Relaxed structures from a DFT study of interstitial Ti in Cu2O (Pn-3m)

They can include metastable forms and reference structures, such as a clean host or a free molecule. Learned potentials proposed many of the starting structures, and made any amorphous part.

A periodic cell (36 Cu, 18 O and 1 Ti atoms, charge +2), relaxed in DD-RSH-CAM:
55
Lattice="0 -4.2466 -8.4931 -8.4931 0 4.2466 -4.2466 8.4931 0" pbc="T T T"
O -3.265 0.96 -7.309
Cu -4.215 -2.216 -6.504
Cu -6.477 4.198 -6.442
Cu -2.153 -0.135 -6.315
Cu -6.181 0.014 -6.274
Cu -4.416 1.944 -6.257
O -5.035 -1.042 -5.332
O -5.426 3.164 -5.314
O -1.177 -1.268 -5.239
Cu -9.069 3.969 -4.681
Cu -6.341 -1.926 -4.375
Cu -2.447 -2.341 -4.285
Cu -10.857 1.949 -4.327
Cu -8.162 -3.948 -4.176
Cu -8.493 0.01 -4.163
Cu -3.996 0.034 -4.219
Cu -6.445 2.122 -4.178
Cu -4.391 4.194 -4.218
O -8.21 5.113 -3.57
O -2.927 1.22 -3.271
O -7.46 1.067 -3.062
O -6.985 -3.021 -2.967
Cu -4.141 2.116 -2.202
Cu -8.455 2.334 -2.154
Cu -11.288 3.565 -2.153
Ti -9.324 5.329 -2.209
Cu -6.389 -0.143 -2.138
Cu -1.817 0.325 -2.104
Cu -4.364 6.427 -2.08
Cu -8.404 -2.141 -2.035
Cu -3.055 -1.687 -1.886
Cu -6.337 4.601 -1.846
O -5.387 -1.492 -1.252
O -5.263 3.137 -1.175
O -9.406 3.713 -1.227
O -5.074 7.756 -0.95
Cu -4.36 -0.25 -0.173
Cu -6.388 2.135 -0.157
Cu -8.623 -0.03 -0.102
Cu -10.39 2.44 -0.05
Cu -2.141 2.073 -0.017
Cu -4.255 4.141 0.013
Cu -8.148 4.382 0.083
Cu -10.798 6.278 0.064
Cu -6.04 6.553 0.171
O -3.289 0.895 0.868
O -7.58 1.181 0.852
O -11.869 5.215 1.147
O -7.14 5.448 1.24
Cu -6.624 -0.069 1.805
Cu -8.562 6.258 2.036
Cu -8.466 2.267 2.056
Cu -10.681 4.211 2.173
O -10.027 7.086 2.762
O -9.53 3.205 3.231

A periodic cell (36 Cu and 18 O atoms), relaxed in HSE06:
54
Lattice="0 -4.2466 -8.4931 -8.4931 0 4.2466 -4.2466 8.4931 0" pbc="T T T"
Cu -4.257 4.247 -8.473
O -3.145 1.055 -7.388
Cu -4.233 -2.116 -6.385
Cu -6.323 0.017 -6.373
Cu -4.225 2.136 -6.365
Cu -6.369 4.26 -6.4
Cu -2.081 -0.004 -6.328
O -5.285 -1.061 -5.309
O -1.016 -1.07 -5.275
O -9.585 3.164 -5.347
O -5.307 3.205 -5.331
Cu -2.123 -2.15 -4.27
Cu -4.221 0.002 -4.255
Cu -6.349 2.136 -4.254
Cu -8.526 4.222 -4.289
Cu -4.242 4.257 -4.257
Cu -6.349 -2.12 -4.248
Cu -8.46 0.02 -4.231
Cu -10.61 2.109 -4.239
O -7.425 -3.18 -3.201
O -7.394 1.08 -3.167
O -3.166 1.072 -3.198
O -7.453 5.276 -3.234
Cu -6.363 4.25 -2.162
Cu -8.49 6.343 -2.153
Cu -8.468 -2.119 -2.117
Cu -6.338 -0.004 -2.122
Cu -2.106 0.013 -2.14
Cu -8.462 2.151 -2.114
Cu -4.213 2.152 -2.142
Cu -10.602 4.264 -2.13
Cu -4.223 6.381 -2.128
O -5.283 -1.085 -1.073
O -9.536 3.212 -1.059
O -5.263 3.236 -1.093
O -5.292 7.446 -1.084
Cu -8.452 0.025 0.009
Cu -4.244 0.02 -0.033
Cu -10.597 2.114 -0.033
Cu -2.101 2.143 -0.011
Cu -6.327 2.177 -0.028
Cu -8.447 4.266 -0.013
Cu -4.205 4.272 0.004
Cu -10.601 6.361 -0.009
Cu -6.343 6.387 -0.016
O -7.393 1.123 1.04
O -3.18 1.081 1.03
O -11.664 5.303 1.063
O -7.381 5.324 1.056
Cu -6.369 0.023 2.096
Cu -8.466 2.155 2.115
Cu -10.593 4.256 2.13
Cu -8.477 6.374 2.107
O -9.518 3.206 3.191

A periodic cell (36 Cu and 18 O atoms), relaxed in DD-RSH-CAM:
54
Lattice="0 -4.2466 -8.4931 -8.4931 0 4.2466 -4.2466 8.4931 0" pbc="T T T"
Cu -4.257 4.246 -8.471
O -3.158 1.071 -7.406
Cu -4.235 -2.118 -6.387
Cu -6.335 0.009 -6.374
Cu -4.232 2.139 -6.365
Cu -6.367 4.258 -6.393
Cu -2.103 -0.001 -6.348
O -5.286 -1.062 -5.313
O -1.041 -1.074 -5.298
O -9.577 3.176 -5.345
O -5.31 3.198 -5.322
Cu -6.353 -2.119 -4.253
Cu -4.231 0.001 -4.251
Cu -8.513 4.235 -4.279
Cu -4.244 4.253 -4.253
Cu -2.111 -2.136 -4.239
Cu -8.473 0.015 -4.24
Cu -10.615 2.121 -4.249
Cu -6.359 2.13 -4.25
O -7.422 -3.181 -3.203
O -7.413 1.075 -3.17
O -3.175 1.068 -3.195
O -7.443 5.282 -3.215
Cu -8.479 -2.124 -2.129
Cu -6.351 -0.004 -2.126
Cu -2.112 0.007 -2.138
Cu -8.477 2.147 -2.115
Cu -4.224 2.143 -2.136
Cu -6.367 4.243 -2.142
Cu -10.603 4.264 -2.127
Cu -8.491 6.346 -2.142
Cu -4.232 6.38 -2.129
O -5.292 -1.078 -1.074
O -9.541 3.209 -1.053
O -5.277 3.216 -1.079
O -5.298 7.443 -1.077
Cu -8.477 0.012 -0.007
Cu -4.244 0.013 -0.026
Cu -10.606 2.116 -0.025
Cu -2.107 2.139 -0.011
Cu -6.347 2.155 -0.022
Cu -8.457 4.266 -0.005
Cu -4.22 4.271 0.002
Cu -10.603 6.362 -0.009
Cu -6.347 6.378 -0.013
O -7.418 1.097 1.037
O -3.18 1.075 1.036
O -11.669 5.306 1.06
O -7.391 5.318 1.057
Cu -6.376 0.015 2.093
Cu -8.479 2.143 2.109
Cu -10.601 4.255 2.125
Cu -8.479 6.374 2.108
O -9.529 3.2 3.183

A periodic cell (36 Cu, 18 O and 1 Ti atoms, charge +3, atomic moments summing to 0.9 μB), relaxed in r2SCAN:
55
Lattice="0 -4.2466 -8.4931 -8.4931 0 4.2466 -4.2466 8.4931 0" pbc="T T T"
O -3.241 0.961 -7.352
Cu -4.203 -2.159 -6.464
Cu -6.511 4.207 -6.414
Cu -2.122 -0.119 -6.341
Cu -4.501 1.87 -6.321
O -5.148 -0.989 -5.369
O -9.702 3.077 -5.385
O -1.102 -1.223 -5.258
O -5.484 3.11 -5.324
Cu -8.495 4.184 -4.494
Cu -6.368 -2.017 -4.434
Cu -2.303 -2.285 -4.292
Cu -8.244 -4.068 -4.215
Cu -8.48 -0.03 -4.181
Cu -4.061 0.048 -4.246
Cu -10.739 2.073 -4.209
Cu -6.476 2.073 -4.168
Cu -4.41 4.174 -4.231
O -2.986 1.215 -3.252
O -7.767 5.286 -3.104
O -7.087 -3.099 -3.05
O -7.457 0.998 -3.033
Cu -8.559 2.197 -2.156
Cu -4.19 2.17 -2.204
Ti -9.535 5.32 -2.17
Cu -3.311 -1.437 -2.149
Cu -6.306 -0.13 -2.125
Cu -1.826 0.323 -2.103
Cu -11.509 3.611 -2.054
Cu -6.488 4.293 -2.128
Cu -4.288 6.405 -2.101
Cu -8.401 -2.183 -2.049
O -9.577 3.531 -1.291
O -5.26 -1.419 -1.233
O -5.323 3.208 -1.182
O -5.148 7.634 -0.996
Cu -4.268 -0.202 -0.137
Cu -6.381 2.144 -0.114
Cu -2.118 2.11 -0.051
Cu -10.504 2.352 -0.11
Cu -8.509 -0.068 -0.036
Cu -4.263 4.212 -0.041
Cu -6.259 6.506 0
Cu -8.428 4.195 0.088
Cu -10.685 6.372 0.115
O -3.252 0.981 0.894
O -7.442 1.087 0.957
O -7.34 5.376 1.024
O -11.816 5.244 1.078
Cu -6.426 -0.033 2.017
Cu -8.415 2.199 2.076
Cu -10.65 4.248 2.127
Cu -6.31 4.26 2.081
Cu -8.558 6.319 2.055
O -9.517 3.209 3.169

A periodic cell (36 Cu, 18 O and 1 Ti atoms, charge +3, atomic moments summing to 0.9 μB), relaxed in r2SCAN:
55
Lattice="0 -4.2466 -8.4931 -8.4931 0 4.2466 -4.2466 8.4931 0" pbc="T T T"
O -3.264 0.957 -7.373
Cu -4.199 -2.16 -6.462
Cu -2.136 -0.114 -6.362
Cu -6.525 4.206 -6.387
Cu -4.513 1.879 -6.339
O -5.153 -0.998 -5.367
O -9.689 3.091 -5.365
O -1.117 -1.203 -5.259
O -5.496 3.097 -5.313
Cu -8.473 4.199 -4.478
Cu -6.38 -2.029 -4.444
Cu -4.048 0.039 -4.255
Cu -8.221 -4.08 -4.192
Cu -2.303 -2.229 -4.243
Cu -8.503 -0.053 -4.184
Cu -10.744 2.077 -4.209
Cu -6.511 2.083 -4.156
Cu -4.41 4.163 -4.236
O -2.951 1.196 -3.271
O -7.756 5.31 -3.09
O -7.091 -3.087 -3.031
O -7.487 0.987 -3.041
Cu -4.177 2.138 -2.23
Cu -8.565 2.211 -2.172
Ti -9.523 5.314 -2.169
Cu -3.372 -1.372 -2.111
Cu -6.335 -0.117 -2.112
Cu -1.778 0.289 -2.135
Cu -6.483 4.29 -2.134
Cu -4.268 6.393 -2.094
Cu -8.414 -2.185 -2.026
Cu -11.484 3.592 -2.043
O -9.564 3.537 -1.277
O -5.282 -1.404 -1.24
O -5.316 3.184 -1.214
O -5.111 7.629 -0.988
Cu -4.31 -0.188 -0.114
Cu -8.503 -0.056 -0.052
Cu -6.373 2.139 -0.126
Cu -2.144 2.096 -0.066
Cu -10.458 2.333 -0.109
Cu -4.272 4.201 -0.068
Cu -6.255 6.52 -0.005
Cu -8.394 4.193 0.088
Cu -10.692 6.384 0.116
O -3.254 0.969 0.902
O -7.429 1.084 0.953
O -7.331 5.39 1.029
O -11.812 5.236 1.066
Cu -6.407 -0.035 2.015
Cu -8.416 2.2 2.061
Cu -10.66 4.238 2.125
Cu -6.306 4.261 2.082
Cu -8.553 6.338 2.057
O -9.535 3.188 3.161
